Relaxed structures: Fe6IrGa

In Fe6IrGa, every Ga atom was replaced by Al or Si. Each began in the structure of Fe6IrGa, and the atoms and the lattice relaxed within its symmetry.

Fe6IrGa (R-3m), spin-polarized, relaxed in HSE06:
{"group": "R-3m", "cell": {"a": 4.16, "c": 20.637}, "sites": [["Fe", "6c", 0, 0, 0.1238], ["Fe", "6c", 0, 0, 0.2466], ["Fe", "6c", 0, 0, 0.3754], ["Ga", "3b", 0, 0, 0.5], ["Ir", "3a", 0, 0, 0]]}

Fe6IrGa (R-3m), spin-polarized, relaxed in HSE12:
{"group": "R-3m", "cell": {"a": 4.173, "c": 21.003}, "sites": [["Fe", "6c", 0, 0, 0.1223], ["Fe", "6c", 0, 0, 0.2463], ["Fe", "6c", 0, 0, 0.3764], ["Ga", "3b", 0, 0, 0.5], ["Ir", "3a", 0, 0, 0]]}

Fe6IrAl (R-3m), spin-polarized, relaxed in PBEsol:
{"group": "R-3m", "cell": {"a": 4.064, "c": 19.83}, "sites": [["Al", "3b", 0, 0, 0.5], ["Fe", "6c", 0, 0, 0.1246], ["Fe", "6c", 0, 0, 0.2481], ["Fe", "6c", 0, 0, 0.3751], ["Ir", "3a", 0, 0, 0]]}

Fe6IrAl (R-3m), spin-polarized, relaxed in HSE06:
{"group": "R-3m", "cell": {"a": 4.157, "c": 20.651}, "sites": [["Al", "3b", 0, 0, 0.5], ["Fe", "6c", 0, 0, 0.1237], ["Fe", "6c", 0, 0, 0.2458], ["Fe", "6c", 0, 0, 0.3753], ["Ir", "3a", 0, 0, 0]]}

Fe6IrAl (R-3m), spin-polarized, relaxed in HSE12:
{"group": "R-3m", "cell": {"a": 4.163, "c": 20.954}, "sites": [["Al", "3b", 0, 0, 0.5], ["Fe", "6c", 0, 0, 0.1223], ["Fe", "6c", 0, 0, 0.2456], ["Fe", "6c", 0, 0, 0.3764], ["Ir", "3a", 0, 0, 0]]}

Fe6IrSi (R-3m), spin-polarized, relaxed in PBEsol:
{"group": "R-3m", "cell": {"a": 4.013, "c": 19.649}, "sites": [["Fe", "6c", 0, 0, 0.127], ["Fe", "6c", 0, 0, 0.2487], ["Fe", "6c", 0, 0, 0.378], ["Ir", "3a", 0, 0, 0], ["Si", "3b", 0, 0, 0.5]]}

Fe6IrSi (R-3m), spin-polarized, relaxed in HSE06:
{"group": "R-3m", "cell": {"a": 4.139, "c": 20.58}, "sites": [["Fe", "6c", 0, 0, 0.1255], ["Fe", "6c", 0, 0, 0.2454], ["Fe", "6c", 0, 0, 0.3758], ["Ir", "3a", 0, 0, 0], ["Si", "3b", 0, 0, 0.5]]}

Fe6IrSi (R-3m), spin-polarized, relaxed in HSE12:
{"group": "R-3m", "cell": {"a": 4.142, "c": 20.636}, "sites": [["Fe", "6c", 0, 0, 0.1253], ["Fe", "6c", 0, 0, 0.2452], ["Fe", "6c", 0, 0, 0.3761], ["Ir", "3a", 0, 0, 0], ["Si", "3b", 0, 0, 0.5]]}

Fe6IrSi (R-3m), held on the lattice of Fe6IrGa, spin-polarized, relaxed in r2SCAN:
{"group": "R-3m", "cell": {"a": 4.129, "c": 20.335}, "sites": [["Fe", "6c", 0, 0, 0.126], ["Fe", "6c", 0, 0, 0.2467], ["Fe", "6c", 0, 0, 0.3762], ["Ir", "3a", 0, 0, 0], ["Si", "3b", 0, 0, 0.5]]}

Fe6IrSi (R-3m), held on the lattice of Fe6IrGa, spin-polarized, relaxed in PBEsol:
{"group": "R-3m", "cell": {"a": 4.067, "c": 19.85}, "sites": [["Fe", "6c", 0, 0, 0.1268], ["Fe", "6c", 0, 0, 0.2487], ["Fe", "6c", 0, 0, 0.3776], ["Ir", "3a", 0, 0, 0], ["Si", "3b", 0, 0, 0.5]]}

Fe6IrSi (R-3m), held on the lattice of Fe6IrGa, spin-polarized, relaxed in HSE06:
{"group": "R-3m", "cell": {"a": 4.16, "c": 20.639}, "sites": [["Fe", "6c", 0, 0, 0.1255], ["Fe", "6c", 0, 0, 0.2455], ["Fe", "6c", 0, 0, 0.3757], ["Ir", "3a", 0, 0, 0], ["Si", "3b", 0, 0, 0.5]]}

Fe6IrSi (R-3m), held on the lattice of Fe6IrGa, spin-polarized, relaxed in HSE12:
{"group": "R-3m", "cell": {"a": 4.173, "c": 21.003}, "sites": [["Fe", "6c", 0, 0, 0.1249], ["Fe", "6c", 0, 0, 0.2449], ["Fe", "6c", 0, 0, 0.3761], ["Ir", "3a", 0, 0, 0], ["Si", "3b", 0, 0, 0.5]]}
